Relaxed structures from a DFT study of Sr on Ga's site in Ga2O3 (C2/m)

They can include metastable forms and reference structures, such as a clean host or a free molecule. Learned potentials proposed many of the starting structures, and made any amorphous part.

A periodic cell (Ga31O48Sr, charge -1), relaxed in r2SCAN:
80
Lattice="7.5168 1.5199 -5.6385 -6.1282 7.5993 -0.0024 4.7396 7.5993 5.6432" pbc="T T T"
O 3.41 6.093 -5.295
Ga 5.257 3.096 -4.6
Ga 5.297 6.094 -4.615
O 7.054 3.365 -4.399
O 0.923 7.276 -4.355
Ga 2.102 5.995 -3.96
Sr 2.074 9.124 -3.912
O 5.019 1.52 -3.46
O 4.902 7.629 -3.469
O 4.823 4.615 -3.422
O 2.612 3.026 -2.212
O 2.588 6.095 -2.178
O 8.693 7.616 -2.21
O 2.573 12.14 -2.229
O 2.868 9.12 -1.849
Ga 5.434 4.556 -1.691
Ga -0.64 6.069 -1.702
Ga 5.356 7.606 -1.682
Ga -0.672 9.125 -1.683
Ga 5.356 10.624 -1.661
O 0.339 4.543 -1.374
O 6.411 6.093 -1.416
O 0.353 7.611 -1.425
O 6.387 9.113 -1.392
O 0.351 10.64 -1.444
O 6.388 12.144 -1.371
Ga 2.267 1.492 -1.112
Ga 8.32 6.064 -1.092
Ga 2.245 4.552 -1.048
Ga 8.311 9.115 -1.04
Ga 2.243 10.645 -0.964
Ga 2.249 7.601 -0.944
O 4.117 4.553 -0.353
O -1.959 6.035 -0.395
O 10.207 9.12 -0.354
O -1.962 9.185 -0.375
O 4.031 13.631 -0.396
O 4.147 7.533 -0.255
O 4.133 10.695 -0.251
O -3.89 7.606 0.104
O 2.053 3.057 0.349
O 8.148 7.593 0.314
O 2.017 12.148 0.342
O 2.044 6.078 0.373
O 8.14 10.622 0.364
O 2.022 9.12 0.483
Ga -2.178 7.602 0.974
Ga -2.211 10.643 1.044
Ga 3.869 15.143 1.035
Ga 3.936 6.067 1.082
Ga 3.903 9.121 1.102
Ga 3.933 12.155 1.077
O -0.319 4.653 1.388
O 5.835 6.05 1.367
O -0.301 7.628 1.354
O 5.811 9.096 1.373
O -0.308 10.651 1.373
O 5.831 12.088 1.431
Ga 0.691 3.142 1.637
Ga 6.805 7.576 1.598
Ga 0.706 6.131 1.667
Ga 0.666 9.142 1.721
Ga 6.82 10.588 1.679
Ga 0.71 12.151 1.659
O 3.567 4.557 2.226
O 3.553 7.585 2.242
O -2.583 9.108 2.18
O 3.447 13.622 2.224
O 3.549 10.639 2.26
O 1.259 15.205 3.307
O 1.139 12.154 3.428
O 1.136 9.125 3.477
Ga 4.039 7.602 4.005
Ga 4.041 10.63 4.03
Ga -2.088 12.176 4.012
O 5.071 9.111 4.237
O -1.064 13.693 4.243
Ga 0.882 13.712 4.524
Ga 0.771 10.663 4.604
O 2.636 10.691 5.248

A periodic cell (Ga31O48Sr, charge +1), relaxed in r2SCAN:
80
Lattice="7.5168 1.5199 -5.6385 -6.1282 7.5993 -0.0024 4.7396 7.5993 5.6432" pbc="T T T"
O 3.457 6.136 -5.311
Ga 5.453 6.103 -4.772
Ga 5.25 3.04 -4.655
O 7.057 3.063 -4.414
Sr 1.692 8.407 -4.168
Ga 8.212 4.357 -3.954
Ga 2.874 5.38 -3.754
O 5.045 1.454 -3.479
O 4.678 4.619 -3.459
O 5.149 7.531 -3.548
O 2.489 9.77 -2.485
O 2.569 2.99 -2.227
O 8.608 7.629 -2.216
O 3.19 8.529 -2.25
O 2.543 12.264 -2.198
O 2.581 5.972 -2.099
Ga 5.311 4.607 -1.663
Ga -0.563 6.118 -1.706
Ga 5.281 7.657 -1.71
Ga -0.659 9.165 -1.675
Ga 5.365 10.678 -1.69
O 0.464 7.67 -1.62
O 0.299 4.533 -1.386
O 6.299 6.115 -1.389
O 6.338 9.144 -1.407
O 0.249 10.74 -1.428
O 6.388 12.185 -1.365
Ga 2.227 1.459 -1.051
Ga 8.205 6.116 -1.114
Ga 8.228 9.155 -1.12
Ga 2.158 10.805 -0.963
Ga 2.155 4.451 -0.945
Ga 2.255 7.504 -0.911
O -1.933 6.062 -0.476
O 10.132 9.045 -0.362
O -1.976 9.126 -0.404
O 4.041 4.518 -0.308
O 4.08 10.707 -0.337
O 4.06 13.753 -0.326
O 4.117 7.505 -0.217
O -3.971 7.57 0.2
O 7.941 7.595 0.293
O 2.014 9.145 0.284
O 2.038 2.952 0.362
O 1.981 6.028 0.389
O 8.114 10.61 0.357
O 2.029 12.248 0.376
Ga -2.214 7.597 0.997
Ga -2.197 10.625 1.041
Ga 4.027 12.198 1.022
Ga 3.521 15.179 0.985
Ga 3.853 6.037 1.105
Ga 3.838 9.126 1.053
O -0.269 7.569 1.22
O -0.255 4.43 1.347
O 5.713 9.072 1.325
O -0.282 10.626 1.339
O 5.983 12.162 1.415
O 5.73 5.993 1.463
Ga 6.631 7.541 1.631
Ga 0.666 9.087 1.618
Ga 0.607 6.009 1.666
Ga 6.74 10.499 1.665
Ga 0.688 12.136 1.656
O 3.465 7.598 2.232
O -2.493 9.113 2.161
O 3.564 10.693 2.181
O 3.708 13.732 2.162
O 3.529 4.532 2.251
O 1.205 15.201 3.303
O 1.13 9.136 3.398
O 1.143 12.188 3.423
Ga 3.975 7.614 3.98
Ga 4.028 10.624 3.962
Ga -2.104 12.202 4.009
O 5.035 9.101 4.178
Ga 0.77 10.669 4.535
O -1.141 13.727 4.474
Ga 0.889 13.74 4.522
O 2.641 10.639 5.224

A periodic cell (Ga31O48Sr, charge +3), relaxed in r2SCAN:
80
Lattice="7.5168 1.5199 -5.6385 -6.1282 7.5993 -0.0024 4.7396 7.5993 5.6432" pbc="T T T"
O 3.479 5.969 -5.211
Ga 5.412 6.119 -4.703
Ga 5.266 2.975 -4.638
Sr 1.889 7.657 -4.239
O 7.136 3.233 -3.928
O 2.188 9.932 -3.66
Ga 2.996 5.036 -3.637
O 5.139 1.459 -3.457
O 4.896 7.577 -3.48
O 4.819 4.551 -3.39
O 2.565 3.094 -2.328
O 2.349 9.379 -2.32
O 2.514 6.066 -2.206
O 8.688 7.641 -2.188
O 2.64 12.236 -2.14
Ga -0.614 6.068 -1.679
Ga 5.384 7.627 -1.704
Ga 5.384 10.669 -1.704
Ga 5.412 4.589 -1.586
Ga -0.642 9.15 -1.64
O 0.393 7.614 -1.531
O 6.388 6.113 -1.372
O 6.383 9.146 -1.418
O 6.409 12.168 -1.392
O 0.282 4.515 -1.35
O 0.286 10.7 -1.301
Ga 2.226 1.466 -1.076
Ga 8.301 6.122 -1.064
Ga 8.275 9.161 -1.097
Ga 2.142 4.506 -0.98
Ga 2.157 7.5 -0.892
Ga 2.181 10.783 -0.945
O -1.956 6.036 -0.417
O 4.007 7.618 -0.42
O -2.017 9.156 -0.415
O 4.077 10.667 -0.355
O 4.033 4.564 -0.344
O 10.226 9.076 -0.317
O 4.112 13.77 -0.301
O -3.992 7.509 0.143
O 2.033 2.998 0.309
O 7.998 7.618 0.298
O 1.982 9.124 0.309
O 1.977 6.042 0.383
O 8.118 10.599 0.406
O 2.061 12.237 0.403
Ga -2.269 7.603 1.004
Ga 3.805 9.114 1.04
Ga -2.19 10.621 1.026
Ga 4.031 12.185 1.037
Ga 3.565 15.193 1.022
Ga 3.855 6.027 1.075
O -0.329 7.604 1.296
O 5.672 8.98 1.287
O -0.281 4.552 1.433
O 5.738 5.974 1.412
O -0.304 10.638 1.392
O 5.971 12.148 1.381
Ga 6.669 7.504 1.599
Ga 6.619 10.442 1.587
Ga 0.863 3.132 1.724
Ga 0.647 6.112 1.703
Ga 0.646 9.109 1.674
Ga 0.714 12.124 1.68
O 3.476 4.519 2.217
O 3.504 7.566 2.201
O -2.576 9.116 2.161
O 3.598 10.663 2.191
O 3.716 13.727 2.178
O 1.246 15.234 3.264
O 1.187 9.149 3.438
O 1.207 12.164 3.451
Ga 4.031 7.574 3.963
Ga 4.03 10.597 3.975
Ga -2.108 12.161 3.968
O 5.042 9.084 4.273
O -1.095 13.665 4.417
Ga 0.937 13.756 4.444
Ga 0.787 10.66 4.6
O 2.738 10.556 5.341

A periodic cell (Ga31O48Sr, charge +3, atomic moments summing to 1.8 μB), relaxed in r2SCAN:
80
Lattice="7.5168 1.5199 -5.6385 -6.1282 7.5993 -0.0024 4.7396 7.5993 5.6432" pbc="T T T"
O 3.45 6.143 -5.303
Ga 5.263 3.017 -4.659
Ga 5.402 6.139 -4.744
O 7.056 2.996 -4.283
Sr 1.587 8.241 -4.298
Ga 8.143 4.399 -3.968
Ga 2.891 5.371 -3.725
O 5.014 1.428 -3.479
O 4.951 7.595 -3.496
O 4.656 4.62 -3.436
O 3.098 9.909 -3.283
O 2.565 2.99 -2.213
O 8.652 7.589 -2.184
O 2.791 9.292 -2.197
O 2.529 12.149 -2.183
O 2.524 6.086 -2.122
Ga 5.34 4.553 -1.664
Ga -0.572 6.099 -1.694
Ga 5.372 7.591 -1.7
Ga -0.71 9.136 -1.682
O 0.447 7.671 -1.598
Ga 5.451 10.669 -1.617
Ga 5.415 13.703 -1.628
O 0.288 10.667 -1.457
O 0.293 4.526 -1.358
O 6.341 6.054 -1.407
O 6.375 9.107 -1.396
O 6.428 12.192 -1.353
Ga 8.249 6.067 -1.098
Ga 8.263 9.132 -1.1
Ga 2.186 1.473 -1.04
Ga 2.146 4.45 -0.96
Ga 2.12 10.808 -0.861
Ga 2.157 7.45 -0.813
O -1.939 6.084 -0.444
O 4.026 7.603 -0.375
O -1.997 9.123 -0.378
O 4.035 4.524 -0.335
O 10.166 9.014 -0.344
O 4.082 10.702 -0.341
O 4.072 13.722 -0.313
O -3.99 7.564 0.219
O 7.92 7.564 0.297
O 1.995 9.138 0.283
O 2.013 2.955 0.387
O 1.981 5.993 0.414
O 8.138 10.587 0.357
O 2.032 12.241 0.406
Ga -2.167 7.584 0.963
Ga 3.847 9.139 1.049
Ga -2.206 10.641 1.035
Ga 4.071 12.191 1.046
Ga 3.477 15.149 1.002
Ga 3.86 6.019 1.093
O -0.253 7.55 1.261
O 5.713 9.062 1.327
O -0.287 10.628 1.322
O -0.316 4.468 1.409
O 5.723 6.004 1.406
O 6.012 12.146 1.428
Ga 0.638 5.999 1.712
Ga 6.636 7.54 1.657
Ga 0.655 9.096 1.652
Ga 6.762 10.481 1.665
Ga 0.674 12.143 1.67
O 3.477 7.585 2.178
O -2.379 9.107 2.199
O 3.568 10.688 2.181
O 3.726 13.719 2.178
O 3.527 4.524 2.251
O 1.19 15.197 3.341
O 1.16 9.122 3.416
O 1.167 12.183 3.423
Ga 3.96 7.596 3.942
Ga 4.017 10.619 3.966
O 5.001 9.086 4.22
O -1.138 13.716 4.448
Ga 0.804 10.664 4.548
Ga 0.884 13.712 4.517
O 2.66 10.64 5.268

A periodic cell (Ga31O48Sr, atomic moments summing to 0.9 μB), relaxed in r2SCAN:
80
Lattice="7.5168 1.5199 -5.6385 -6.1282 7.5993 -0.0024 4.7396 7.5993 5.6432" pbc="T T T"
O 3.419 6.093 -5.302
Ga 5.245 3.084 -4.628
Ga 5.303 6.096 -4.622
O 7.074 3.334 -4.418
O 0.942 7.304 -4.381
Ga 2.117 5.987 -3.975
Sr 2.139 9.12 -3.863
O 5.026 1.523 -3.473
O 4.896 7.63 -3.473
O 4.866 4.598 -3.435
O 2.611 3.022 -2.223
O 2.588 6.097 -2.194
O 8.696 7.616 -2.215
O 2.566 12.132 -2.23
O 2.891 9.121 -1.813
Ga 5.44 4.55 -1.687
Ga -0.63 6.074 -1.695
Ga 5.367 7.6 -1.688
Ga -0.674 9.125 -1.693
Ga 5.369 10.628 -1.671
O 0.375 7.62 -1.463
O 0.367 10.632 -1.472
O 0.342 4.544 -1.378
O 6.412 6.089 -1.412
O 6.389 9.112 -1.402
O 6.393 12.147 -1.385
Ga 2.271 1.489 -1.121
Ga 2.246 4.541 -1.06
Ga 8.319 6.072 -1.096
Ga 8.305 9.118 -1.053
Ga 2.241 7.572 -0.921
Ga 2.232 10.669 -0.929
O 4.116 4.55 -0.364
O -1.954 6.041 -0.399
O 10.203 9.118 -0.36
O -1.961 9.177 -0.385
O 4.032 13.638 -0.396
O 4.141 7.54 -0.268
O 4.13 10.691 -0.267
O -3.898 7.602 0.1
O 2.055 3.049 0.341
O 8.141 7.596 0.306
O 2.044 6.068 0.369
O 8.133 10.626 0.351
O 2.019 12.162 0.353
O 2.027 9.118 0.473
Ga -2.17 7.6 0.966
Ga -2.21 10.639 1.037
Ga 3.856 15.161 1.014
Ga 3.934 6.061 1.075
Ga 3.907 9.121 1.102
Ga 3.937 12.161 1.072
O -0.293 7.625 1.33
O -0.316 4.644 1.386
O 5.824 6.051 1.373
O 5.806 9.099 1.374
O -0.307 10.649 1.351
O 5.832 12.097 1.415
Ga 0.707 3.147 1.632
Ga 6.798 7.578 1.588
Ga 0.704 6.127 1.666
Ga 0.665 9.141 1.714
Ga 6.817 10.591 1.667
Ga 0.697 12.152 1.659
O 3.561 4.552 2.217
O 3.56 7.582 2.238
O -2.593 9.1 2.173
O 3.554 10.645 2.249
O 3.497 13.648 2.214
O 1.249 15.202 3.3
O 1.149 12.158 3.423
O 1.143 9.127 3.466
Ga 4.036 7.598 4.002
Ga 4.038 10.638 4.018
Ga -2.097 12.167 3.999
O 5.059 9.113 4.272
O -1.075 13.684 4.277
Ga 0.887 13.711 4.517
Ga 0.775 10.662 4.594
O 2.643 10.684 5.247

A periodic cell (Ga31O48Sr, charge +2, atomic moments summing to 0.9 μB), relaxed in r2SCAN:
80
Lattice="7.5168 1.5199 -5.6385 -6.1282 7.5993 -0.0024 4.7396 7.5993 5.6432" pbc="T T T"
O 3.45 6.152 -5.306
Ga 5.427 6.124 -4.747
Ga 5.244 3.053 -4.646
Sr 1.578 8.428 -4.409
O 7.046 3.081 -4.286
Ga 8.201 4.421 -3.967
Ga 2.854 5.414 -3.744
O 5.017 1.456 -3.48
O 5.086 7.565 -3.496
O 4.66 4.633 -3.449
O 2.679 9.782 -2.549
O 2.92 8.459 -2.425
O 2.558 2.978 -2.226
O 8.639 7.621 -2.199
O 2.564 12.221 -2.196
O 2.543 5.983 -2.088
Ga 5.334 4.561 -1.671
Ga -0.581 6.088 -1.697
Ga 5.392 7.597 -1.679
Ga -0.693 9.133 -1.675
Ga 5.414 10.678 -1.673
O 0.427 7.647 -1.602
O 0.288 4.513 -1.373
O 6.352 6.052 -1.385
O 6.369 9.134 -1.395
O 0.282 10.681 -1.448
O 6.41 12.193 -1.365
Ga 2.211 1.456 -1.052
Ga 8.259 6.094 -1.103
Ga 8.259 9.155 -1.107
Ga 2.151 4.434 -0.96
Ga 2.191 7.463 -0.866
Ga 2.147 10.811 -0.929
O -1.936 6.069 -0.444
O -1.99 9.133 -0.387
O 4.083 10.692 -0.354
O 4.049 4.513 -0.326
O 4.09 7.55 -0.312
O 10.168 9.037 -0.347
O 4.078 13.751 -0.313
O -3.975 7.569 0.197
O 2.009 9.143 0.248
O 7.934 7.587 0.287
O 2.027 2.958 0.364
O 1.985 6.009 0.4
O 8.124 10.605 0.351
O 2.042 12.24 0.387
Ga -2.215 7.603 1.001
Ga 3.854 9.134 1.022
Ga -2.201 10.622 1.046
Ga 4.037 12.19 1.034
Ga 3.482 15.163 1.022
Ga 3.865 6.025 1.07
O -0.265 7.577 1.24
O 5.717 9.072 1.335
O -0.278 10.632 1.332
O -0.28 4.473 1.38
O 5.733 6.003 1.428
O 5.986 12.16 1.412
Ga 6.637 7.544 1.638
Ga 0.673 9.098 1.624
Ga 0.626 6.031 1.688
Ga 6.753 10.501 1.658
Ga 0.686 12.145 1.661
O 3.529 4.531 2.237
O 3.457 7.596 2.168
O -2.493 9.109 2.183
O 3.565 10.677 2.173
O 3.682 13.711 2.174
O 1.218 15.205 3.305
O 1.159 9.136 3.401
O 1.166 12.189 3.423
Ga 3.944 7.606 3.914
Ga 4.017 10.609 3.957
Ga -2.103 12.196 3.995
O 5.002 9.077 4.228
O -1.137 13.733 4.407
Ga 0.789 10.673 4.542
Ga 0.905 13.741 4.511
O 2.651 10.641 5.25

A periodic cell (Ga31O48Sr, charge -1), relaxed in r2SCAN:
80
Lattice="7.5168 1.5199 -5.6385 -6.1282 7.5993 -0.0024 4.7396 7.5993 5.6432" pbc="T T T"
O 3.404 6.04 -5.299
Ga 5.306 2.999 -4.614
Ga 5.322 6.006 -4.59
O 7.211 3.055 -4.27
O 1.074 7.571 -4.266
Ga 8.239 4.556 -3.969
Ga 2.106 6.071 -3.982
Ga 2.04 9.111 -4.015
O 4.955 1.495 -3.453
O 4.944 4.465 -3.441
O 4.743 7.187 -3.24
O 2.528 3.044 -2.234
O 2.46 6.072 -2.195
O 2.581 9.104 -2.247
O 2.507 12.172 -2.185
O 8.759 7.568 -2.146
Ga 5.457 4.538 -1.686
Ga -0.712 6.06 -1.668
Ga -0.728 9.137 -1.673
Ga 5.423 7.518 -1.608
O 6.391 9.118 -1.554
Ga 5.429 10.718 -1.616
O 0.287 4.543 -1.381
O 0.254 7.607 -1.364
O 0.328 10.621 -1.389
O 6.453 6.04 -1.292
O 6.455 12.201 -1.325
Ga 2.199 4.55 -1.065
Ga 2.179 7.6 -1.052
Ga 8.327 9.121 -1.078
Ga 2.233 10.634 -1.074
Ga 2.196 1.524 -1.047
Ga 8.342 6.063 -1.012
O 4.121 4.59 -0.38
O -2.063 5.869 -0.434
O 10.233 9.106 -0.354
O -2.072 9.326 -0.441
O 4.103 13.659 -0.35
O 4.09 7.618 -0.332
O 4.11 10.655 -0.323
O -4.303 7.598 0.209
O 2.001 3.081 0.323
O 2.093 6.047 0.314
O 8.164 7.61 0.343
O 2.095 9.167 0.3
O 8.142 10.603 0.332
O 2.044 12.154 0.37
Ga 3.951 6.115 1.015
Ga 3.944 9.132 1.039
Ga -2.21 10.708 1.02
Ga 3.926 15.183 1.033
Ga 3.918 12.159 1.063
Sr -2.156 7.597 1.268
O 5.853 9.11 1.308
O -0.269 4.578 1.422
O 5.845 6.103 1.384
O 0.1 7.601 1.411
O -0.279 10.624 1.388
O 5.821 12.156 1.378
Ga 6.821 10.643 1.648
Ga 0.87 6.021 1.702
Ga 6.861 7.607 1.674
Ga 0.86 9.183 1.686
Ga 0.691 12.165 1.652
O 3.557 4.645 2.179
O 3.546 7.623 2.196
O 3.544 10.634 2.208
O 3.55 13.679 2.198
O -2.773 9.532 2.389
O 1.156 12.15 3.415
O 1.221 15.202 3.425
O 1.236 9.157 3.478
Ga -2.104 12.157 3.948
Ga 4.044 7.593 3.97
Ga 4.023 10.639 3.982
O 5.03 9.125 4.192
O -1.1 13.666 4.217
Ga 0.828 10.662 4.609
Ga 0.815 13.672 4.594
O 2.712 10.599 5.305

A periodic cell (Ga31O48Sr, charge +1), relaxed in r2SCAN:
80
Lattice="7.5168 1.5199 -5.6385 -6.1282 7.5993 -0.0024 4.7396 7.5993 5.6432" pbc="T T T"
Ga 5.372 5.911 -4.753
Ga 5.34 2.98 -4.658
O 7.336 2.965 -4.311
O 1.013 7.603 -4.224
O 3.503 7.936 -4.153
Ga 8.28 4.528 -3.975
Ga 2.187 6.17 -4.022
Ga 1.941 9.052 -3.659
O 4.938 1.517 -3.479
O 5 4.497 -3.5
O 4.701 7.379 -3.411
O 2.554 3.256 -2.379
O 2.486 6.205 -2.189
O 2.511 12.194 -2.186
O 8.749 7.561 -2.14
O 2.552 9.154 -1.994
Ga 5.421 4.593 -1.716
Ga -0.673 6.074 -1.748
Ga -0.698 9.22 -1.733
Ga 5.31 10.713 -1.741
Ga 5.354 7.649 -1.57
O 6.343 9.17 -1.511
O 0.322 4.591 -1.396
O 6.377 6.15 -1.444
O 0.33 10.698 -1.426
O 6.414 12.144 -1.442
Ga 2.243 1.791 -1.314
O 0.164 7.654 -1.253
Ga 2.221 4.678 -1.087
Ga 8.305 9.099 -1.088
Ga 8.301 6.087 -1.03
Ga 2.21 10.71 -0.96
Ga 2.127 7.634 -0.898
O -2.122 9.501 -0.603
O -2.077 5.76 -0.546
O 4.119 4.675 -0.376
O 10.252 9.093 -0.365
O 4.085 13.687 -0.36
O 4.073 7.651 -0.275
O 4.111 10.687 -0.313
O 8.182 13.468 0.238
O 1.997 3.139 0.258
O 8.16 10.576 0.29
O 2.014 12.192 0.344
O 2.072 6.097 0.364
O 8.126 7.617 0.35
O 2.07 9.189 0.428
Sr -2.088 7.689 0.832
Ga -2.266 10.765 1.012
Ga 3.941 12.205 1.041
Ga 3.896 15.195 0.984
Ga 3.962 6.151 1.065
Ga 3.954 9.164 1.093
O -0.35 10.569 1.31
O 5.839 12.281 1.315
O -0.287 4.544 1.392
O 5.868 6.114 1.422
O 5.877 9.133 1.41
O -0.021 7.555 1.546
Ga 6.784 10.735 1.51
Ga 0.621 12.111 1.563
Ga 0.818 5.997 1.726
Ga 6.883 7.618 1.738
Ga 0.774 9.141 1.722
O 3.581 4.664 2.209
O -2.874 9.406 2.223
O 3.629 10.688 2.211
O 3.483 13.715 2.174
O 3.622 7.637 2.257
O 1.161 11.984 3.295
O 1.262 9.091 3.463
O 1.167 15.197 3.591
Ga 4.11 7.596 4.02
Ga 4.096 10.655 3.969
Ga -2.087 12.16 3.986
O 5.117 9.133 4.269
Ga 0.865 13.422 4.417
O -1.024 13.659 4.358
Ga 0.796 10.537 4.56
O 2.774 10.513 5.255

A periodic cell (Ga31O48Sr, charge +1, atomic moments summing to 1.7 μB), relaxed in r2SCAN:
80
Lattice="7.5168 1.5199 -5.6385 -6.1282 7.5993 -0.0024 4.7396 7.5993 5.6432" pbc="T T T"
O 3.412 6.044 -5.307
Ga 5.288 2.987 -4.619
Ga 5.307 5.971 -4.619
O 7.187 3.06 -4.273
O 1.049 7.564 -4.254
Ga 2.077 6.064 -4.035
Ga 1.995 9.11 -4.017
O 4.933 4.461 -3.45
O 4.945 1.492 -3.435
O 4.707 7.125 -3.18
O 2.599 9.109 -2.261
O 2.557 3.043 -2.222
O 2.54 6.1 -2.24
O 8.725 7.573 -2.181
O 2.573 12.143 -2.231
Ga 5.455 4.517 -1.699
Ga -0.74 6.062 -1.651
Ga -0.739 9.13 -1.656
O 6.382 9.11 -1.638
Ga 5.46 7.491 -1.534
Ga 5.456 10.726 -1.53
O 0.31 4.571 -1.378
O 0.276 7.595 -1.356
O 0.336 10.611 -1.386
O 6.491 6.001 -1.316
O 6.467 12.216 -1.325
Ga 2.223 4.552 -1.069
Ga 2.212 7.622 -1.05
Ga 8.338 9.115 -1.076
Ga 2.238 10.617 -1.061
Ga 2.203 1.519 -1.036
Ga 8.374 6.068 -1.012
O 4.125 4.605 -0.392
O -2.065 5.91 -0.377
O 10.228 9.101 -0.354
O -2.062 9.289 -0.379
O 4.106 13.657 -0.356
O 4.101 7.619 -0.319
O 4.103 10.649 -0.308
O -4.308 7.6 0.233
O 2.01 3.084 0.328
O 2.093 6.06 0.286
O 8.157 7.609 0.331
O 2.098 9.154 0.301
O 8.138 10.602 0.314
O 2.047 12.145 0.346
Ga 3.953 6.126 1.034
Ga -2.206 10.75 0.999
Ga 3.907 15.182 1.042
Ga 3.946 9.134 1.069
Ga 3.913 12.159 1.075
O 0.046 7.603 1.288
O 5.865 9.111 1.287
O -0.299 4.589 1.421
O 5.853 6.106 1.366
Sr -2.243 7.593 1.377
O -0.295 10.63 1.393
O 5.817 12.14 1.392
Ga 0.686 3.04 1.621
Ga 0.703 12.172 1.647
Ga 0.856 6.03 1.664
Ga 6.869 7.609 1.688
Ga 0.841 9.182 1.661
Ga 6.841 10.635 1.658
O 3.548 4.65 2.179
O 3.54 7.625 2.206
O 3.539 10.639 2.217
O 3.533 13.676 2.21
O -2.814 9.587 2.452
O 1.201 9.132 3.447
O 1.181 12.163 3.412
O 1.237 15.206 3.439
Ga -2.091 12.176 3.946
Ga 4.047 7.604 3.978
Ga 4.048 10.649 3.977
O 5.045 9.132 4.198
O -1.091 13.679 4.22
Ga 0.845 10.656 4.581
Ga 0.812 13.679 4.597
O 2.715 10.594 5.281

A periodic cell (Ga31O48Sr, atomic moments summing to 0.9 μB), relaxed in r2SCAN:
80
Lattice="7.5168 1.5199 -5.6385 -6.1282 7.5993 -0.0024 4.7396 7.5993 5.6432" pbc="T T T"
O 3.411 6.042 -5.3
Ga 5.295 2.993 -4.619
Ga 5.318 5.983 -4.612
O 7.197 3.063 -4.272
O 1.059 7.568 -4.268
Ga 8.225 4.561 -3.991
Ga 2.085 6.069 -4.012
Ga 2.007 9.113 -4.015
O 4.947 1.496 -3.446
O 4.938 4.463 -3.448
O 4.726 7.139 -3.199
O 2.602 9.109 -2.258
O 2.548 3.042 -2.225
O 2.512 6.087 -2.222
O 8.73 7.572 -2.17
O 2.539 12.16 -2.207
Ga 5.459 4.522 -1.695
Ga -0.729 6.066 -1.653
Ga -0.734 9.128 -1.665
Ga 5.445 7.498 -1.554
O 6.381 9.111 -1.607
Ga 5.446 10.726 -1.568
O 0.302 4.563 -1.376
O 0.276 7.6 -1.39
O 0.333 10.611 -1.389
O 6.473 6.015 -1.303
O 6.462 12.212 -1.323
Ga 2.216 4.55 -1.066
Ga 2.193 7.616 -1.052
Ga 8.334 9.118 -1.079
Ga 2.236 10.627 -1.068
Ga 2.202 1.519 -1.037
Ga 8.358 6.065 -1.013
O 4.126 4.596 -0.388
O -2.063 5.904 -0.391
O 10.23 9.104 -0.355
O -2.063 9.29 -0.4
O 4.102 13.66 -0.354
O 4.092 7.617 -0.322
O 4.108 10.653 -0.315
O -4.308 7.598 0.227
O 2.011 3.081 0.327
O 2.094 6.053 0.297
O 8.158 7.61 0.335
O 2.095 9.162 0.301
O 8.139 10.604 0.32
O 2.048 12.15 0.359
Ga 3.95 6.12 1.03
Ga -2.198 10.726 1.003
Ga 3.912 15.182 1.041
Ga 3.942 9.134 1.058
Ga 3.914 12.159 1.072
O 0.051 7.603 1.324
O 5.861 9.111 1.292
O -0.285 4.583 1.417
O 5.848 6.105 1.377
Sr -2.224 7.593 1.364
O -0.284 10.633 1.391
O 5.819 12.146 1.388
Ga 0.851 6.037 1.673
Ga 6.865 7.608 1.685
Ga 0.837 9.175 1.667
Ga 6.835 10.638 1.656
Ga 0.701 12.172 1.653
O 3.55 4.643 2.178
O 3.543 7.624 2.203
O 3.544 10.637 2.215
O 3.54 13.676 2.208
O -2.781 9.564 2.419
O 1.175 12.161 3.417
O 1.232 15.204 3.435
O 1.21 9.141 3.457
Ga -2.099 12.169 3.946
Ga 4.048 7.6 3.975
Ga 4.044 10.645 3.98
O 5.042 9.129 4.192
O -1.095 13.673 4.218
Ga 0.84 10.659 4.587
Ga 0.813 13.678 4.599
O 2.715 10.596 5.288
